SnPbSi2O8 (Imm2)

This crystal was modelled from SnGeSi2O8 (Imm2; itself made from SiO2 by substitution) by replacing Ge by Pb.

How was it computed?
VASP relaxed the cell in PBEsol, with PBE PAW potentials (O, Si, Sn_d, Pb_d), a 520 eV cutoff, Gaussian smearing of 0.02 eV. That geometry also served for the hybrid HSE06@PBE (GPAW). A copy was also relaxed with the machine-learned potential MACE-MPA-0+D3(BJ).

Computing times, on virtual CPUs of a shared server
Method | k-points | One run
PBEsol (VASP) | 6×6×6 | not given
mBJ (VASP) | 6×6×6 | not given
HSE06@PBE (GPAW) | 3×3×3 | 2.3 min on 4 CPUs
MACE-MPA-0+D3(BJ) | n/a | under 1 s on 1 CPU
One run is the wall time to compute the 12-atom cell from scratch, at fixed geometry with those k-points, plus any analysis of its bands, orbitals and charges, which differs between methods.

A machine-learned potential finds that this structure, once disturbed, distorts and gains at least 46 meV per atom. Spin-orbit coupling is left out of the properties listed below, though the crystal holds Pb.

Where are the atoms?
The crystal is orthorhombic (Imm2). Its primitive cell in POSCAR format:
SnPbSi2O8
1.0
-3.2587 3.2105 3.0052
3.2587 -3.2105 3.0052
3.2587 3.2105 -3.0052
O Si Pb Sn
8 2 1 1
Direct
0.971 0.6589 0.6879
0.4063 0.2123 0.194
0.971 0.283 0.3121
0.0182 0.2123 0.806
0.531 0.2112 0.6803
0.9779 0.7896 0.1883
0.531 0.8507 0.3197
0.6013 0.7896 0.8117
0.7463 0.2463 0.5
0.9971 0.9971 0
0.4991 0.4991 0
0.2498 0.7498 0.5

What does the calculation predict?
Method | Band gap (eV) | Formation energy (eV/atom) | Volume per atom (Å³) | Harmonic-mean electron mass (m_e)
PBEsol | 1.22 | −1.914 | 10.48 | 0.223
HSE06@PBE | 3.03 | n/a | n/a | n/a
MACE-MPA-0+D3(BJ) | n/a | −2.027 | 10.63 | n/a

In PBEsol the gap is direct; the valence edge is mainly O p; the conduction edge is mainly Pb s and O s.

What is known of its stability?
At 0 K, MACE-MPA-0+D3(BJ) finds it unstable, with imaginary vibration at the zone centre (down to 218i cm⁻¹).